Relaxed structures from a DFT study of Co on C's site in SiC (F-43m)

They can include metastable forms and reference structures, such as a clean host or a free molecule. Learned potentials proposed many of the starting structures, and made any amorphous part.

A periodic cell (C35CoSi36, charge -3), relaxed in HSE06:
72
Lattice="0 -4.3567 8.7134 8.7134 0 4.3567 -4.3567 8.7134 0" pbc="T T T"
C -1.185 3.397 1.013
Co 0.907 1.282 1.462
Si 2.32 -0.053 2.202
Si -2.21 4.412 2.191
Si 0.038 6.503 2.178
Si -0.423 2.569 2.484
C 1.113 -1.112 3.276
C -1.122 1.035 3.325
C 3.36 1.064 3.316
C 1.161 3.269 3.268
C 3.277 5.441 3.262
C -1.075 5.461 3.267
C 1.114 7.609 3.264
Si 0.029 -0.003 4.344
Si 2.214 2.15 4.338
Si 6.555 2.18 4.338
Si -0.008 4.339 4.341
Si 4.364 4.364 4.349
Si 4.408 -0.012 4.386
Si -2.171 2.193 4.365
Si -2.154 6.529 4.367
Si 2.19 6.515 4.358
C 1.112 1.09 5.435
C 3.283 3.264 5.436
C -3.251 5.437 5.449
C 1.099 5.442 5.437
C 5.414 5.479 5.439
C 3.253 7.614 5.436
C 3.292 -1.095 5.455
C 5.488 1.096 5.458
C -1.076 3.262 5.465
Si 0.008 -2.182 6.53
Si 2.199 0.001 6.532
Si 6.562 -0.003 6.532
Si 0.016 2.179 6.531
Si 4.371 2.177 6.532
Si -2.164 4.356 6.546
Si 2.196 4.364 6.523
Si 0.016 6.521 6.539
Si 4.35 6.556 6.53
C 1.106 -1.09 7.605
C 5.452 -1.09 7.62
C -1.074 1.097 7.609
C 3.287 1.085 7.617
C -3.265 3.273 7.625
C 1.114 3.264 7.617
C 5.429 3.276 7.624
C -1.065 5.438 7.608
C 3.274 5.453 7.621
Si -0.004 -4.32 8.716
Si 2.196 -2.218 8.731
Si 6.546 -2.177 8.711
Si 0.015 0.009 8.688
Si 4.379 0.011 8.71
Si -2.171 2.176 8.709
Si 2.202 2.167 8.706
Si 0.007 4.355 8.704
Si 4.357 4.368 8.711
C 5.45 -3.274 9.792
C 3.311 -1.087 9.791
C 7.64 -1.086 9.798
C 1.126 1.066 9.794
C 5.445 1.103 9.815
C -1.023 3.205 9.785
C 3.276 3.264 9.799
Si 4.369 -2.189 10.886
Si 2.22 -0.013 10.87
Si 6.548 0.014 10.884
Si 4.364 2.176 10.899
Si 2.184 4.359 10.873
C 7.612 -3.27 11.934
C 5.453 -1.087 11.969

A periodic cell (C35CoSi36, charge -2, net moment 1 μB), relaxed in HSE06:
72
Lattice="0 -4.3567 8.7134 8.7134 0 4.3567 -4.3567 8.7134 0" pbc="T T T"
C -1.126 3.28 1.103
Si 2.186 -0.005 2.201
Si -0.021 2.172 2.19
Si 2.167 4.348 2.202
Si -2.194 4.364 2.19
Si -0.003 6.51 2.191
C 1.072 -1.099 3.281
C -1.098 1.087 3.289
C 3.283 1.078 3.308
C 1.08 3.276 3.296
C -1.1 5.434 3.279
C 3.263 5.44 3.272
C 1.087 7.608 3.272
Si -0.008 0.001 4.37
Si 4.361 -0.008 4.369
Si 8.677 -0.004 4.354
Si -2.175 2.172 4.368
Si 2.177 2.176 4.365
Si 6.529 2.171 4.368
Si -0.011 4.361 4.379
Si 4.348 4.358 4.362
Si -2.186 6.526 4.362
Si 2.18 6.522 4.364
C 3.262 -1.098 5.42
C 1.085 1.093 5.447
C 3.266 3.268 5.45
C 1.096 5.45 5.447
C 3.257 7.612 5.448
C 5.447 1.081 5.461
C -1.097 3.262 5.45
C -3.278 5.437 5.46
C 5.429 5.446 5.455
Si -0.031 -2.199 6.542
Si 4.357 -2.165 6.537
Si 2.203 0.003 6.534
Si 6.552 0.003 6.544
Si -0.009 2.173 6.541
Si 4.354 2.182 6.54
Si -2.198 4.333 6.543
Si 2.174 4.358 6.54
Si 4.341 6.531 6.541
C 1.008 -1.074 7.608
C 5.482 -1.097 7.627
C -1.099 1.088 7.631
C 3.266 1.116 7.628
C -3.288 3.24 7.619
C 1.083 3.26 7.631
C 5.445 3.264 7.636
C -1.068 5.367 7.595
C 3.262 5.434 7.634
Si 2.64 -1.721 8.263
Si 6.535 -2.188 8.72
Si -0.027 0 8.735
Si 4.362 0.004 8.691
Si -2.189 2.173 8.721
Si 2.176 2.176 8.716
Si -0.018 4.333 8.729
Si 4.347 4.349 8.723
Co 1.381 -2.969 9.493
C 5.424 -3.278 9.801
C 7.613 -1.097 9.81
C 1.092 1.071 9.809
C 5.446 1.092 9.806
C -1.084 3.229 9.82
C 3.257 3.259 9.809
C 3.302 -1.062 9.88
Si 4.35 -2.198 10.915
Si 6.528 0.001 10.896
Si 4.347 2.16 10.886
Si 2.157 4.345 10.885
C 7.575 -3.281 11.963
C 5.444 -1.093 11.992

A periodic cell (C35CoSi36, charge -1), relaxed in HSE06:
72
Lattice="0 -4.3567 8.7134 8.7134 0 4.3567 -4.3567 8.7134 0" pbc="T T T"
Co 1.074 1.137 0.91
C -1.099 3.279 1.096
Si 2.214 -0.002 2.25
Si -2.183 4.363 2.187
Si 2.18 4.356 2.183
Si -0.006 6.527 2.179
Si -0.054 2.211 2.292
C 1.082 -1.105 3.298
C -1.129 1.079 3.326
C 3.307 1.103 3.313
C 1.099 3.305 3.31
C -1.095 5.444 3.276
C 3.265 5.439 3.269
C 1.081 7.616 3.264
Si 2.153 6.5 4.346
Si -0.006 -0.004 4.371
Si 4.375 0.002 4.374
Si -2.187 2.186 4.381
Si 2.186 2.191 4.363
Si 6.541 2.176 4.367
Si -0.012 4.363 4.376
Si 4.359 4.363 4.363
Si -2.182 6.527 4.372
C 3.273 -1.089 5.445
C 1.088 1.104 5.435
C 1.091 5.433 5.437
C 5.463 1.086 5.462
C -1.095 3.269 5.457
C 3.277 3.273 5.456
C -3.269 5.436 5.461
C 5.441 5.453 5.456
C 3.202 7.555 5.456
Si 0.003 -2.189 6.549
Si 2.184 0.022 6.515
Si 6.547 0 6.546
Si -0.002 2.181 6.54
Si 4.365 2.182 6.541
Si 2.18 4.359 6.541
Si 0.032 6.536 6.511
Si 4.35 6.537 6.543
Si -2.186 4.356 6.555
C 1.087 -1.052 7.595
C 5.45 -1.089 7.622
C -1.087 1.092 7.633
C 3.275 1.09 7.62
C -3.272 3.214 7.59
C 1.091 3.262 7.626
C 5.445 3.27 7.633
C -1.028 5.436 7.566
C 3.264 5.444 7.635
Si 2.389 -2.018 8.578
Si 6.533 -2.174 8.716
Si 0.003 0 8.722
Si 4.397 0.032 8.706
Si -2.184 2.182 8.721
Si 2.179 2.173 8.708
Si -0.009 4.356 8.706
Si 4.354 4.356 8.719
C 5.422 -3.265 9.787
C 7.62 -1.096 9.82
C 3.342 -1.014 9.822
C 1.093 1.084 9.806
C 5.455 1.099 9.81
C -1.082 3.261 9.806
C 3.26 3.261 9.797
Si 4.363 -2.169 10.899
Si 6.537 0.006 10.903
Si 4.347 2.153 10.877
Si 2.143 4.349 10.861
C 7.555 -3.267 11.925
C 5.452 -1.084 11.995
Si 4.18 4.204 12.942

A periodic cell (C35CoSi36, charge +3, net moment 2 μB), relaxed in DD-RSH-CAM:
72
Lattice="0 -4.3567 8.7134 8.7134 0 4.3567 -4.3567 8.7134 0" pbc="T T T"
C -1.144 3.29 1.059
Co 1.928 1.881 1.934
Si -2.227 4.375 2.179
Si 0.017 6.494 2.174
Si 2.293 -0.281 2.294
Si -0.237 2.295 2.27
C 1.054 -1.148 3.289
C -1.137 1.07 3.275
C 3.262 1.073 3.259
C 1.087 3.276 3.259
C -1.104 5.435 3.258
C 3.268 5.447 3.265
C 1.083 7.613 3.254
Si 6.508 2.172 4.347
Si 4.35 4.349 4.349
Si 2.167 6.523 4.34
Si -0.017 -0.007 4.354
Si 4.368 -0.031 4.363
Si 2.16 2.184 4.439
Si -0.032 4.362 4.363
Si -2.188 6.491 4.383
C 3.255 -1.099 5.432
C 1.061 1.085 5.437
C 5.428 1.085 5.431
C -1.106 3.253 5.436
C 3.267 3.267 5.443
C -3.286 5.421 5.446
C 1.1 5.436 5.419
C 5.422 5.446 5.432
C 3.268 7.635 5.452
Si -0.017 -2.184 6.497
Si 2.174 0.017 6.501
Si 6.502 -0.004 6.523
Si -0.022 2.174 6.535
Si 4.349 2.175 6.53
Si -2.189 4.345 6.514
Si 2.168 4.349 6.53
Si 0.019 6.532 6.497
Si 4.334 6.505 6.527
C 1.055 -1.073 7.571
C 5.433 -1.101 7.608
C -1.105 1.075 7.608
C 3.254 1.084 7.607
C -3.26 3.269 7.63
C 1.074 3.262 7.609
C 5.431 3.26 7.618
C -1.077 5.424 7.584
C 3.251 5.433 7.608
Si 2.267 -2.069 8.481
Si 6.534 -2.186 8.687
Si -0.016 0.001 8.695
Si 4.355 0.009 8.677
Si -2.189 2.141 8.699
Si 2.168 2.179 8.69
Si 6.49 2.179 8.731
Si 0.005 4.346 8.701
Si 4.338 4.348 8.7
C 5.459 -3.287 9.783
C 3.266 -1.09 9.8
C 7.606 -1.099 9.782
C 1.081 1.078 9.774
C 5.42 1.076 9.812
C -1.069 3.208 9.768
C 3.26 3.254 9.79
Si 4.443 -2.184 10.867
Si 6.53 -0.01 10.879
Si 2.175 0.075 10.875
Si 4.339 2.167 10.873
Si 2.175 4.33 10.87
C 7.624 -3.259 11.981
C 5.44 -1.095 11.973
Si 4.255 4.257 12.965

A periodic cell (C35CoSi36, charge +2, net moment 1 μB), relaxed in DD-RSH-CAM:
72
Lattice="0 -4.3567 8.7134 8.7134 0 4.3567 -4.3567 8.7134 0" pbc="T T T"
C -1.155 3.294 1.058
Co 1.882 1.811 1.869
Si -0.206 2.265 2.229
Si -2.223 4.368 2.176
Si 0.023 6.486 2.173
Si 2.275 -0.284 2.287
C 1.055 -1.175 3.305
C -1.138 1.072 3.275
C 3.265 1.062 3.259
C 1.093 3.268 3.254
C -1.097 5.425 3.258
C 3.269 5.449 3.266
C 1.089 7.608 3.256
Si -0.015 -0.011 4.347
Si 6.503 2.172 4.349
Si -0.015 4.346 4.349
Si 4.344 4.347 4.348
Si 2.176 6.527 4.346
Si 4.361 -0.031 4.355
Si 2.167 2.176 4.401
Si -2.184 6.481 4.382
C 3.258 -1.106 5.431
C 1.069 1.087 5.422
C 5.429 1.077 5.434
C -1.099 3.249 5.433
C 3.265 3.259 5.439
C 1.102 5.434 5.42
C 5.421 5.441 5.434
C -3.282 5.414 5.451
C 3.276 7.637 5.46
Si -0.016 -2.183 6.498
Si 2.174 0.016 6.491
Si 6.504 -0.008 6.532
Si -0.015 2.169 6.527
Si 4.347 2.169 6.529
Si -2.18 4.339 6.517
Si 2.169 4.342 6.528
Si 0.015 6.526 6.503
Si 4.334 6.498 6.534
C 1.056 -1.06 7.548
C 5.431 -1.106 7.614
C -1.101 1.073 7.605
C 3.253 1.079 7.608
C -3.254 3.273 7.641
C 1.076 3.255 7.611
C 5.428 3.257 7.618
C -1.074 5.425 7.582
C 3.247 5.425 7.615
Si 2.231 -2.083 8.494
Si 6.529 -2.191 8.695
Si -0.013 -0.006 8.695
Si 4.348 -0.001 8.689
Si -2.184 2.138 8.702
Si 2.172 2.172 8.696
Si 6.498 2.174 8.724
Si 0.001 4.34 8.705
Si 4.34 4.341 8.706
C 5.45 -3.287 9.793
C 3.266 -1.095 9.796
C 7.603 -1.099 9.782
C 1.092 1.065 9.78
C 5.42 1.081 9.812
C -1.057 3.189 9.775
C 3.258 3.254 9.799
Si 4.413 -2.189 10.875
Si 2.181 0.044 10.879
Si 6.525 -0.011 10.879
Si 4.344 2.173 10.885
Si 2.179 4.337 10.884
C 7.632 -3.256 11.991
C 5.435 -1.096 11.972
Si 4.304 4.303 13.018

A periodic cell (C35CoSi36, net moment 1 μB), relaxed in DD-RSH-CAM:
72
Lattice="0 -4.3567 8.7134 8.7134 0 4.3567 -4.3567 8.7134 0" pbc="T T T"
C -1.131 3.265 1.071
Co 1.973 1.961 1.972
Si 2.22 -0.115 2.225
Si -0.102 2.214 2.216
Si -2.201 4.351 2.172
Si -0.007 6.505 2.171
C 1.067 -1.142 3.272
C -1.13 1.069 3.268
C 3.316 1.086 3.313
C 1.098 3.312 3.31
C -1.102 5.426 3.262
C 3.273 5.45 3.27
C 1.08 7.601 3.258
Si -0.007 -0.007 4.333
Si 6.521 2.163 4.346
Si 4.351 4.346 4.349
Si 4.361 -0.021 4.358
Si 2.175 2.174 4.413
Si -0.013 4.352 4.362
Si -2.19 6.504 4.359
Si 2.17 6.518 4.352
C 3.258 -1.107 5.434
C 1.073 1.076 5.435
C 5.442 1.072 5.44
C -1.101 3.248 5.435
C -3.285 5.42 5.44
C 1.081 5.437 5.434
C 5.429 5.435 5.438
C 3.246 7.601 5.446
C 3.272 3.267 5.455
Si -0.022 -2.192 6.507
Si 2.169 -0.011 6.512
Si 6.52 -0.015 6.528
Si -0.016 2.163 6.528
Si 4.356 2.165 6.53
Si -2.192 4.334 6.518
Si 2.164 4.351 6.53
Si -0.004 6.52 6.514
Si 4.337 6.512 6.525
C 1.064 -1.096 7.576
C 5.43 -1.106 7.609
C -1.096 1.067 7.611
C 3.255 1.077 7.606
C -3.268 3.237 7.604
C 1.071 3.256 7.612
C 5.435 3.255 7.619
C -1.095 5.421 7.579
C 3.251 5.429 7.615
Si 2.21 -2.146 8.606
Si 6.521 -2.192 8.693
Si -0.006 -0.027 8.704
Si 4.358 -0.001 8.696
Si -2.189 2.148 8.698
Si 2.165 2.167 8.694
Si 6.515 2.168 8.713
Si -0.03 4.345 8.705
Si 4.341 4.341 8.702
C 5.436 -3.294 9.777
C 3.312 -1.05 9.802
C 7.607 -1.101 9.777
C 1.08 1.073 9.784
C 5.434 1.081 9.792
C -1.091 3.214 9.783
C 3.257 3.246 9.789
Si 4.414 -2.192 10.879
Si 6.531 -0.007 10.875
Si 2.179 0.052 10.884
Si 4.351 2.163 10.878
Si 2.162 4.329 10.871
C 7.589 -3.276 11.945
C 5.449 -1.092 11.975
Si 4.305 4.311 13.016

A periodic cell (C35CoSi36, charge -3), relaxed in DD-RSH-CAM:
72
Lattice="0 -4.3567 8.7134 8.7134 0 4.3567 -4.3567 8.7134 0" pbc="T T T"
Si 0.001 0.019 0.006
C -1.173 3.384 1.014
Co 0.899 1.295 1.468
Si 2.31 -0.059 2.189
Si -2.205 4.408 2.19
Si 0.036 6.505 2.175
Si -0.431 2.586 2.511
C 1.109 -1.11 3.272
C -1.12 1.035 3.319
C 3.345 1.065 3.302
C 1.164 3.274 3.272
C 3.278 5.442 3.263
C -1.076 5.463 3.266
C 1.112 7.611 3.263
Si 0.025 -0.004 4.349
Si 2.214 2.151 4.344
Si 6.552 2.178 4.338
Si -0.01 4.346 4.348
Si 4.364 4.365 4.35
Si 4.4 -0.009 4.38
Si -2.17 2.192 4.368
Si -2.156 6.529 4.367
Si 2.188 6.514 4.359
C 1.109 1.09 5.435
C 3.283 3.264 5.436
C -3.251 5.438 5.449
C 1.1 5.442 5.438
C 5.418 5.474 5.439
C 3.251 7.611 5.438
C 3.29 -1.093 5.453
C 5.483 1.095 5.455
C -1.075 3.263 5.466
Si 0.009 -2.184 6.531
Si 2.2 0.004 6.53
Si 6.556 -0.004 6.529
Si 0.015 2.177 6.532
Si 4.369 2.176 6.53
Si -2.162 4.358 6.545
Si 2.197 4.364 6.521
Si 0.015 6.521 6.536
Si 4.347 6.549 6.528
C 1.107 -1.088 7.604
C 5.451 -1.091 7.62
C -1.073 1.094 7.609
C 3.287 1.085 7.617
C -3.261 3.267 7.623
C 1.114 3.264 7.617
C 5.429 3.275 7.623
C -1.063 5.439 7.608
C 3.274 5.45 7.621
Si 2.206 -2.207 8.727
Si 6.548 -2.18 8.711
Si 0.017 0.012 8.689
Si 4.381 0.015 8.71
Si -2.168 2.169 8.707
Si 2.203 2.167 8.708
Si 0.011 4.356 8.704
Si 4.356 4.368 8.713
C 5.454 -3.275 9.794
C 3.315 -1.083 9.792
C 7.64 -1.089 9.798
C 1.124 1.068 9.795
C 5.448 1.103 9.814
C -1.027 3.207 9.781
C 3.277 3.264 9.801
Si 4.37 -2.189 10.882
Si 2.224 -0.007 10.869
Si 6.55 0.014 10.882
Si 4.365 2.173 10.896
Si 2.189 4.361 10.876
C 7.62 -3.272 11.945
C 5.453 -1.088 11.969

A periodic cell (C35CoSi36, charge -2, net moment 1 μB), relaxed in DD-RSH-CAM:
72
Lattice="0 -4.3567 8.7134 8.7134 0 4.3567 -4.3567 8.7134 0" pbc="T T T"
C -1.138 3.297 1.101
Si 2.232 -0.03 2.238
Si -0.044 2.208 2.21
Si 2.169 4.346 2.202
Si -2.201 4.372 2.191
Si 0.005 6.501 2.194
C 1.076 -1.106 3.291
C -1.098 1.09 3.295
C 3.306 1.078 3.333
C 1.08 3.29 3.309
C -1.1 5.433 3.283
C 3.26 5.438 3.273
C 1.09 7.604 3.275
Si 4.284 8.692 4.316
Si -0.005 0.002 4.367
Si 4.374 -0.009 4.379
Si -2.178 2.17 4.371
Si 2.18 2.18 4.364
Si 6.53 2.174 4.365
Si -0.013 4.363 4.388
Si 4.347 4.359 4.362
Si -2.188 6.521 4.368
Si 2.178 6.516 4.367
C 3.263 -1.098 5.42
C 1.087 1.097 5.444
C 3.249 7.606 5.447
C 5.459 1.082 5.469
C -1.1 3.26 5.452
C 3.266 3.271 5.452
C -3.28 5.431 5.462
C 1.089 5.451 5.452
C 5.422 5.451 5.457
Si -0.033 -2.2 6.539
Si 4.358 -2.165 6.539
Si 2.201 0.007 6.528
Si 6.561 0.004 6.547
Si -0.01 2.174 6.54
Si 4.357 2.185 6.539
Si -2.204 4.328 6.545
Si 2.172 4.359 6.543
Si 4.34 6.539 6.541
C 1.011 -1.071 7.603
C 5.484 -1.095 7.625
C -1.1 1.087 7.63
C 3.267 1.117 7.625
C -3.293 3.225 7.608
C 1.081 3.259 7.631
C 5.446 3.264 7.637
C -1.077 5.371 7.597
C 3.262 5.436 7.634
Si 2.654 -1.699 8.242
Si 6.533 -2.186 8.719
Si -0.025 0.003 8.734
Si 4.365 0.001 8.69
Si -2.191 2.173 8.722
Si 2.176 2.176 8.714
Si -0.024 4.332 8.728
Si 4.345 4.347 8.721
Co 1.409 -2.951 9.475
C 5.417 -3.28 9.794
C 7.614 -1.095 9.808
C 1.099 1.068 9.809
C 5.442 1.088 9.801
C -1.069 3.209 9.821
C 3.256 3.256 9.807
C 3.298 -1.069 9.875
Si 4.351 -2.201 10.915
Si 6.527 0 10.894
Si 4.344 2.151 10.882
Si 2.148 4.343 10.874
C 7.554 -3.28 11.939
C 5.441 -1.091 11.99

A periodic cell (C35CoSi36, charge -1, net moment 2 μB), relaxed in DD-RSH-CAM:
72
Lattice="0 -4.3567 8.7134 8.7134 0 4.3567 -4.3567 8.7134 0" pbc="T T T"
Co 1.088 1.095 1.097
C -1.135 3.317 1.084
Si -2.201 4.384 2.184
Si 0.018 6.504 2.178
Si 2.353 -0.092 2.348
Si -0.171 2.293 2.347
C 1.09 -1.125 3.319
C 1.1 3.309 3.308
C -1.09 5.442 3.277
C 3.263 5.438 3.263
C 1.091 7.611 3.263
C -1.159 1.079 3.352
C 3.362 1.102 3.356
Si 2.173 6.513 4.349
Si 0.001 0.007 4.364
Si 4.408 -0.001 4.396
Si 2.194 2.192 4.357
Si 6.535 2.186 4.355
Si -0.003 4.367 4.378
Si 4.356 4.364 4.355
Si -2.174 6.514 4.385
C 3.283 -1.09 5.445
C 1.098 1.11 5.426
C -1.093 3.265 5.449
C 1.104 5.446 5.434
C 5.428 5.466 5.449
C 3.224 7.591 5.447
C 5.482 1.095 5.473
C 3.279 3.277 5.454
C -3.272 5.43 5.465
Si -0.011 -2.176 6.528
Si 2.188 0.024 6.507
Si -0.002 2.181 6.531
Si 4.369 2.187 6.54
Si -2.183 4.346 6.54
Si 2.185 4.363 6.538
Si 0.035 6.534 6.511
Si 4.353 6.552 6.537
Si 6.55 0.005 6.551
C -1.022 5.424 7.542
C 5.448 -1.089 7.619
C 1.085 -1.048 7.569
C -1.089 1.093 7.624
C 3.276 1.091 7.614
C -3.279 3.227 7.588
C 1.094 3.261 7.617
C 5.439 3.28 7.635
C 3.264 5.456 7.629
Si 2.336 -2.082 8.545
Si 6.527 -2.171 8.711
Si 0.003 0 8.709
Si 4.376 0.012 8.705
Si -2.187 2.182 8.715
Si 2.181 2.169 8.702
Si 6.504 2.185 8.749
Si -0.011 4.348 8.696
Si 4.345 4.361 8.719
C 5.411 -3.269 9.773
C 3.312 -1.06 9.8
C 7.618 -1.085 9.801
C 1.107 1.066 9.799
C 5.428 1.092 9.815
C -1.047 3.22 9.8
C 3.252 3.261 9.794
Si 2.131 4.353 10.847
Si 4.361 -2.176 10.891
Si 2.187 -0.013 10.886
Si 6.532 0.007 10.894
Si 4.341 2.159 10.88
C 7.531 -3.254 11.889
C 5.445 -1.08 11.982
Si 4.188 4.28 12.909

A periodic cell (C35CoSi36, charge +1), relaxed in HSE06:
72
Lattice="0 -4.3567 8.7134 8.7134 0 4.3567 -4.3567 8.7134 0" pbc="T T T"
Si 0.023 0.021 0.024
C -1.151 3.282 1.071
Co 1.797 1.789 1.799
Si 2.232 -0.189 2.229
Si -0.181 2.227 2.229
Si -2.217 4.362 2.178
Si 0.017 6.493 2.175
C 1.068 -1.155 3.286
C -1.157 1.071 3.283
C 3.259 1.082 3.251
C 1.096 3.256 3.252
C -1.095 5.422 3.26
C 3.269 5.446 3.267
C 1.09 7.61 3.258
Si -0.015 -0.011 4.338
Si 4.348 -0.022 4.338
Si 6.505 2.174 4.348
Si -0.009 4.339 4.344
Si 4.346 4.344 4.348
Si 2.191 6.538 4.347
Si 2.168 2.165 4.375
Si -2.183 6.494 4.367
C 3.261 -1.104 5.424
C 1.071 1.08 5.421
C 5.423 1.076 5.428
C -1.098 3.246 5.433
C 3.261 3.255 5.436
C -3.28 5.42 5.444
C 1.107 5.438 5.416
C 5.424 5.438 5.436
C 3.285 7.646 5.462
Si -0.012 -2.182 6.504
Si 2.175 0.005 6.495
Si 6.5 -0.009 6.531
Si -0.012 2.162 6.526
Si 4.345 2.168 6.525
Si -2.177 4.339 6.515
Si 2.17 4.341 6.524
Si 0.015 6.526 6.495
Si 4.339 6.507 6.535
C 1.073 -1.077 7.561
C 5.428 -1.107 7.613
C -1.097 1.065 7.608
C 3.254 1.077 7.609
C 1.08 3.252 7.611
C 5.423 3.257 7.62
C -1.063 5.422 7.565
C 3.247 5.427 7.615
C -3.249 3.283 7.65
Si 2.232 -2.133 8.533
Si 6.523 -2.192 8.698
Si -0.008 -0.022 8.701
Si 4.34 -0.01 8.697
Si -2.178 2.142 8.706
Si 2.171 2.168 8.702
Si 6.492 2.172 8.727
Si -0.003 4.339 8.707
Si 4.339 4.344 8.707
C 5.449 -3.289 9.797
C 3.261 -1.105 9.803
C 7.605 -1.101 9.781
C 1.088 1.062 9.784
C 5.415 1.084 9.818
C -1.065 3.199 9.785
C 3.26 3.256 9.802
Si 4.384 -2.198 10.875
Si 2.176 0.022 10.879
Si 6.523 -0.014 10.881
Si 4.346 2.183 10.903
Si 2.188 4.341 10.897
C 7.643 -3.254 12
C 5.432 -1.1 11.968

A periodic cell (C35CoSi36, charge -1), relaxed in HSE06:
72
Lattice="0 -4.3567 8.7134 8.7134 0 4.3567 -4.3567 8.7134 0" pbc="T T T"
C -1.127 3.273 1.104
Si 2.172 -0.016 2.202
Si -0.029 2.18 2.21
Si 2.159 4.343 2.207
Si -2.197 4.354 2.196
Si -0.008 6.513 2.196
C 1.067 -1.104 3.284
C -1.109 1.082 3.294
C 3.272 1.079 3.299
C 1.076 3.273 3.301
C -1.103 5.431 3.282
C 3.258 5.437 3.276
C 1.082 7.606 3.272
Si -0.013 -0.007 4.372
Si 4.354 -0.015 4.361
Si 2.172 2.176 4.366
Si 6.522 2.172 4.369
Si -0.014 4.352 4.379
Si 4.346 4.351 4.362
Si -2.188 6.527 4.362
Si 2.174 6.526 4.361
Si 4.333 8.697 4.359
C 3.259 -1.099 5.42
C 1.081 1.088 5.45
C 1.093 5.446 5.449
C 5.439 1.078 5.462
C -1.1 3.256 5.454
C 3.263 3.264 5.451
C -3.279 5.435 5.463
C 5.43 5.442 5.458
C 3.256 7.609 5.452
Si -0.03 -2.197 6.548
Si 4.359 -2.16 6.54
Si 2.2 -0.002 6.537
Si 6.542 -0.007 6.547
Si -0.01 2.172 6.546
Si 4.351 2.186 6.545
Si -2.199 4.326 6.547
Si 2.17 4.348 6.545
Si 4.341 6.529 6.546
C 1.007 -1.079 7.612
C 5.481 -1.102 7.632
C -1.102 1.084 7.633
C 3.261 1.118 7.63
C -3.29 3.238 7.622
C 1.081 3.255 7.633
C 5.438 3.263 7.64
C -1.067 5.361 7.6
C 3.259 5.429 7.638
Si 2.646 -1.718 8.247
Si 6.533 -2.187 8.721
Si -0.029 -0.008 8.733
Si 4.354 -0.009 8.688
Si -2.191 2.171 8.721
Si 2.171 2.177 8.719
Si 6.528 2.176 8.725
Si -0.013 4.325 8.73
Si 4.344 4.342 8.727
Co 1.384 -2.947 9.499
C 5.425 -3.28 9.807
C 7.609 -1.101 9.815
C 1.083 1.07 9.812
C 5.435 1.087 9.811
C -1.089 3.233 9.821
C 3.252 3.257 9.814
C 3.284 -1.081 9.886
Si 4.349 -2.196 10.92
Si 6.522 -0.007 10.901
Si 4.343 2.163 10.894
Si 2.158 4.34 10.898
C 7.585 -3.28 11.978
C 5.44 -1.096 11.995

A periodic cell (C35CoSi36, charge +1), relaxed in DD-RSH-CAM:
72
Lattice="0 -4.3567 8.7134 8.7134 0 4.3567 -4.3567 8.7134 0" pbc="T T T"
C -1.143 3.276 1.074
Co 1.875 1.866 1.876
Si 2.217 -0.153 2.213
Si -0.148 2.208 2.214
Si -2.213 4.357 2.175
Si 0.008 6.496 2.17
C 1.07 -1.148 3.279
C -1.15 1.071 3.28
C 3.274 1.083 3.269
C 1.095 3.269 3.265
C -1.096 5.423 3.257
C 3.27 5.449 3.269
C 1.085 7.61 3.256
Si -0.014 -0.012 4.336
Si 4.348 -0.022 4.344
Si -0.011 4.341 4.345
Si 4.347 4.344 4.349
Si 2.176 6.527 4.344
Si 2.17 2.167 4.388
Si 6.508 2.173 4.355
Si -2.185 6.496 4.36
C 3.257 -1.106 5.425
C 1.069 1.078 5.423
C 5.426 1.073 5.433
C -1.1 3.245 5.432
C 3.264 3.259 5.442
C -3.28 5.419 5.442
C 1.103 5.436 5.419
C 5.425 5.439 5.435
C 3.275 7.638 5.457
Si -0.008 -2.183 6.503
Si 2.171 0 6.499
Si 6.502 -0.007 6.535
Si -0.013 2.163 6.526
Si 4.345 2.166 6.528
Si -2.176 4.341 6.513
Si 2.17 4.344 6.526
Si 0.01 6.524 6.498
Si 4.344 6.508 6.535
C 1.073 -1.085 7.567
C 5.427 -1.109 7.612
C -1.096 1.066 7.611
C 3.253 1.073 7.609
C -3.254 3.274 7.639
C 1.078 3.252 7.611
C 5.428 3.255 7.618
C -1.071 5.425 7.568
C 3.25 5.429 7.614
Si 2.214 -2.152 8.565
Si 6.525 -2.191 8.696
Si -0.006 -0.025 8.703
Si 4.342 -0.01 8.697
Si -2.177 2.143 8.708
Si 2.17 2.167 8.698
Si 6.497 2.169 8.723
Si -0.011 4.34 8.702
Si 4.341 4.343 8.703
C 5.444 -3.288 9.79
C 3.274 -1.094 9.803
C 7.607 -1.102 9.784
C 1.088 1.066 9.783
C 5.419 1.08 9.815
C -1.073 3.207 9.785
C 3.259 3.255 9.798
Si 4.394 -2.195 10.88
Si 2.178 0.03 10.88
Si 6.527 -0.012 10.882
Si 4.344 2.171 10.888
Si 2.174 4.337 10.882
C 7.63 -3.259 11.989
C 5.44 -1.098 11.973
Si 4.314 4.314 13.027
